Relaxed structures: BaZnSi

Biaxial strain was applied to BaZnSi in the (10-10) plane. Positive strain is tensile. The atoms and the rest of the lattice relaxed, so that the only stress is the imposed one.

BaZnSi (P63/mmc), relaxed in r2SCAN (VASP):
{"group": "P6_3/mmc", "cell": {"a": 4.351, "c": 9.838}, "sites": [["Ba", "2a", 0, 0, 0], ["Si", "2d", "1/3", "2/3", 0.75], ["Zn", "2c", "1/3", "2/3", 0.25]]}

BaZnSi (P63/mmc), -1.2% biaxial strain in the (10-10) plane, relaxed in r2SCAN (VASP):
{"group": "Cmcm", "cell": {"a": 4.298, "b": 7.583, "c": 9.72}, "sites": [["Ba", "4a", 0, 0, 0], ["Si", "4c", 0, 0.3338, 0.25], ["Zn", "4c", 0, 0.3332, 0.75]]}

BaZnSi (P63/mmc), -1.2% biaxial strain in the (10-10) plane, relaxed in PBEsol (VASP):
{"group": "Cmcm", "cell": {"a": 4.249, "b": 7.501, "c": 9.579}, "sites": [["Ba", "4a", 0, 0, 0], ["Si", "4c", 0, 0.3339, 0.25], ["Zn", "4c", 0, 0.3337, 0.75]]}

BaZnSi (P63/mmc), +1.2% biaxial strain in the (10-10) plane, relaxed in r2SCAN (VASP):
{"group": "Cmcm", "cell": {"a": 4.403, "b": 7.49, "c": 9.956}, "sites": [["Ba", "4a", 0, 0, 0], ["Si", "4c", 0, 0.3328, 0.25], ["Zn", "4c", 0, 0.3334, 0.75]]}

BaZnSi (P63/mmc), +1.2% biaxial strain in the (10-10) plane, relaxed in PBEsol (VASP):
{"group": "Cmcm", "cell": {"a": 4.353, "b": 7.397, "c": 9.812}, "sites": [["Ba", "4a", 0, 0, 0], ["Si", "4c", 0, 0.3327, 0.25], ["Zn", "4c", 0, 0.3329, 0.75]]}

BaZnSi (P63/mmc), +2.4% biaxial strain in the (10-10) plane, relaxed in r2SCAN (VASP):
{"group": "Cmcm", "cell": {"a": 4.455, "b": 7.447, "c": 10.074}, "sites": [["Ba", "4a", 0, 0, 0], ["Si", "4c", 0, 0.3322, 0.25], ["Zn", "4c", 0, 0.3333, 0.75]]}

BaZnSi (P63/mmc), +2.4% biaxial strain in the (10-10) plane, relaxed in PBEsol (VASP):
{"group": "Cmcm", "cell": {"a": 4.404, "b": 7.348, "c": 9.928}, "sites": [["Ba", "4a", 0, 0, 0], ["Si", "4c", 0, 0.332, 0.25], ["Zn", "4c", 0, 0.3323, 0.75]]}

BaZnSi (P63/mmc), +2.4% biaxial strain in the (10-10) plane, other dimensions held, relaxed in r2SCAN (VASP):
{"group": "Cmcm", "cell": {"a": 4.455, "b": 7.536, "c": 10.074}, "sites": [["Ba", "4a", 0, 0, 0], ["Si", "4c", 0, 0.3329, 0.25], ["Zn", "4c", 0, 0.3333, 0.75]]}

BaZnSi (P63/mmc), +2.4% biaxial strain in the (10-10) plane, other dimensions held, relaxed in PBEsol (VASP):
{"group": "Cmcm", "cell": {"a": 4.404, "b": 7.45, "c": 9.928}, "sites": [["Ba", "4a", 0, 0, 0], ["Si", "4c", 0, 0.3325, 0.25], ["Zn", "4c", 0, 0.3329, 0.75]]}
